Relaxed structures: TiVMo2O10

In TiVMo2O10, one Mo atom in 4 was replaced by Nb, Ta or W. All runs used one cell of 28 atoms, in which the atoms and the lattice relaxed.

TiVMo2O10 (P4), spin-polarized, relaxed in r2SCAN (VASP):
{"group": "P4", "cell": {"a": 6.719, "c": 4.063}, "sites": [["Mo", "2c", 0, 0.5, 0.506], ["O", "1a", 0, 0, 0.2322], ["O", "1b", 0.5, 0.5, 0.7594], ["O", "4d", 0.0404, 0.7166, 0.7436], ["O", "4d", 0.2098, 0.459, 0.2531], ["Ti", "1b", 0.5, 0.5, 0.1759], ["V", "1a", 0, 0, 0.8335]]}

TiVMo2O10 (P4), spin-polarized, relaxed in PBEsol (VASP):
{"group": "P4", "cell": {"a": 6.747, "c": 4.084}, "sites": [["Mo", "2c", 0, 0.5, 0.5077], ["O", "1a", 0, 0, 0.2277], ["O", "1b", 0.5, 0.5, 0.7612], ["O", "4d", 0.0188, 0.7194, 0.7438], ["O", "4d", 0.2104, 0.4808, 0.2533], ["Ti", "1b", 0.5, 0.5, 0.1748], ["V", "1a", 0, 0, 0.8326]]}

Nb substituting for Mo in TiVMo2O10 (P4), 1 in 4, spin-polarized, relaxed in r2SCAN (VASP):
28
Lattice="6.7039 0.0033 4.0777 0.0033 6.7346 4.0777 -6.7039 -0.0033 4.0777" pbc="T T T"
O -0.005 0.035 0.925
Nb 0 3.364 2.096
O 1.878 0.24 3.038
O -0.263 1.793 3.064
V -0.01 0.013 3.393
Ti -3.397 3.352 4.783
Ti 3.396 3.376 4.783
O -3.084 1.389 5.113
O 3.607 1.395 5.109
O 1.4 3.116 5.103
O -1.401 3.611 5.103
O 3.083 5.339 5.113
Mo 0 3.364 6.136
Mo -3.351 6.729 6.144
Mo 3.353 6.733 6.149
O 1.886 0.276 7.112
O -0.247 1.868 7.069
O -6.442 4.931 7.142
O 0.246 4.859 7.069
O -1.886 6.451 7.112
O 4.824 6.491 7.116
O -3.361 3.362 7.166
O 3.36 3.365 7.166
O 0.004 6.692 9.08
O 1.433 3.1 9.157
O -1.434 3.628 9.157
O 3.096 5.336 9.187
V 0.009 6.715 11.548

Nb substituting for Mo in TiVMo2O10 (P4), 1 in 4, spin-polarized, relaxed in PBEsol (VASP):
28
Lattice="6.759 0.0007 4.0647 0.0007 6.7891 4.0648 -6.759 -0.0007 4.0648" pbc="T T T"
O -0.003 0.04 0.921
Nb -0.002 3.391 2.096
O 1.886 0.036 3.031
O -4.871 0.073 3.031
O -0.06 1.797 3.058
O 0.057 4.985 3.058
V -0.004 0.008 3.376
Ti -3.425 3.388 4.772
Ti 3.421 3.393 4.772
O -3.316 1.411 5.092
O 3.43 1.412 5.091
O 1.415 3.336 5.079
O -1.419 3.445 5.078
Mo -0.002 3.391 6.116
Mo -3.381 6.785 6.13
Mo 3.378 6.786 6.13
O -0.056 1.874 7.046
O 0.052 4.907 7.046
O -3.387 3.39 7.143
O 3.383 3.391 7.143
O -1.892 6.708 7.096
O 4.869 6.746 7.096
O 0 6.742 9.05
O 1.448 3.331 9.128
O -1.452 3.45 9.129
O -3.446 5.37 9.156
O 3.325 5.37 9.156
V 0 6.773 11.506

Ta substituting for Mo in TiVMo2O10 (P4), 1 in 4, spin-polarized, relaxed in r2SCAN (VASP):
28
Lattice="6.7034 0.0036 4.0858 0.0036 6.7354 4.0858 -6.7034 -0.0036 4.0858" pbc="T T T"
O -0.005 0.042 0.93
Mo -3.352 -0.002 2.076
Mo 3.352 0.002 2.079
Ta 0.002 3.368 2.1
O 1.88 0.243 3.047
O -0.258 1.799 3.078
V -0.007 0.015 3.407
Ti -3.394 3.355 4.793
Ti 3.397 3.38 4.793
O -3.081 1.392 5.129
O 3.603 1.399 5.126
O 1.402 3.124 5.128
O -1.398 3.612 5.128
O 3.085 5.344 5.129
Mo 0.002 3.368 6.161
O 1.887 0.275 7.131
O -0.241 1.868 7.089
O 0.245 4.868 7.089
O -1.884 6.461 7.131
O 4.827 6.496 7.133
O -3.374 3.364 7.185
O 3.377 3.371 7.185
O -6.442 4.933 7.164
O 0.008 6.693 9.102
O 1.439 3.108 9.164
O -1.435 3.627 9.164
O 3.104 5.34 9.212
V 0.01 6.72 11.578

Ta substituting for Mo in TiVMo2O10 (P4), 1 in 4, spin-polarized, relaxed in PBEsol (VASP):
28
Lattice="6.756 0.0008 4.0727 0.0008 6.7904 4.0727 -6.756 -0.0008 4.0727" pbc="T T T"
O -0.001 0.048 0.926
Mo -3.378 0 2.073
Mo 3.378 0 2.074
Ta 0 3.395 2.099
O 1.888 0.041 3.041
O -4.867 0.072 3.041
O -0.057 1.804 3.073
O 0.058 4.987 3.073
V -0.001 0.01 3.39
Ti -3.419 3.392 4.782
Ti 3.42 3.398 4.782
O -3.31 1.414 5.108
O 3.425 1.416 5.107
O 1.416 3.342 5.106
O -1.416 3.448 5.106
Mo 0 3.395 6.143
O -0.053 1.873 7.067
O 0.053 4.917 7.067
O -1.888 6.717 7.113
O 4.869 6.751 7.114
O -3.402 3.395 7.162
O 3.403 3.396 7.162
O 1.453 3.338 9.13
O -1.452 3.453 9.13
O 0.002 6.743 9.071
O -3.445 5.375 9.181
O 3.332 5.375 9.18
V 0.002 6.78 11.536

W substituting for Mo in TiVMo2O10 (P4), 1 in 4, spin-polarized, relaxed in r2SCAN (VASP):
28
Lattice="6.7244 0.0006 4.075 0.0006 6.7282 4.075 -6.7244 -0.0006 4.075" pbc="T T T"
O -0.002 0.013 0.946
Mo -3.362 0 2.061
Mo 3.362 0 2.061
W 0 3.364 2.062
O 1.906 0.267 3.028
O -0.272 1.899 3.042
Ti -3.358 3.363 4.786
Ti 3.358 3.365 4.786
O -3.087 1.411 5.109
O 3.633 1.412 5.109
O -5.305 3.089 5.093
O 1.411 3.089 5.11
O -1.41 3.64 5.11
O 3.088 5.317 5.109
Mo 0 3.364 6.137
O 1.907 0.271 7.103
O -0.271 1.909 7.102
O -6.452 4.828 7.117
O 0.272 4.819 7.102
O -1.907 6.457 7.103
O 4.819 6.461 7.103
O -3.375 3.363 7.171
O 3.376 3.366 7.171
V 0 0.007 7.477
V 0 6.722 7.477
O 0.002 6.715 9.096
O -1.419 3.638 9.168
O 3.092 5.317 9.184

W substituting for Mo in TiVMo2O10 (P4), 1 in 4, spin-polarized, relaxed in PBEsol (VASP):
28
Lattice="6.7638 0.0002 4.0888 0.0002 6.7703 4.0888 -6.7638 -0.0002 4.0888" pbc="T T T"
O 0 0.015 0.933
Mo -3.382 0 2.075
Mo 3.382 0 2.075
W 0 3.385 2.077
O -4.865 0.072 3.04
O 1.899 0.066 3.041
O -0.07 1.892 3.055
O 0.07 4.879 3.055
Ti -3.376 3.385 4.8
Ti 3.376 3.385 4.8
O -3.31 1.426 5.126
O 3.45 1.426 5.126
O 1.424 3.314 5.126
O -1.424 3.456 5.126
Mo 0 3.385 6.165
O -0.07 1.902 7.129
O 0.07 4.868 7.129
O -1.898 6.698 7.129
O 4.866 6.704 7.129
O -3.398 3.385 7.2
O 3.398 3.386 7.2
V 0 0.009 7.497
V 0 6.761 7.497
O 0.001 6.755 9.111
O 1.432 3.314 9.196
O -1.432 3.456 9.196
O -3.454 5.344 9.215
O 3.314 5.344 9.214
